Relaxed structures: Li2Cl3

In Li2Cl3, every Li atom was replaced by Na, Cu or Au. Each began in the structure of Li2Cl3, and the atoms and the lattice relaxed within its symmetry.

Au2Cl3 (R-3c), held on the lattice of Li2Cl3, relaxed in LDA (GPAW):
{"group": "R-3c", "cell": {"a": 6.296, "c": 15.14}, "sites": [["Au", "12c", 0, 0, 0.1617], ["Cl", "18e", 0, 0.3488, 0.25]]}
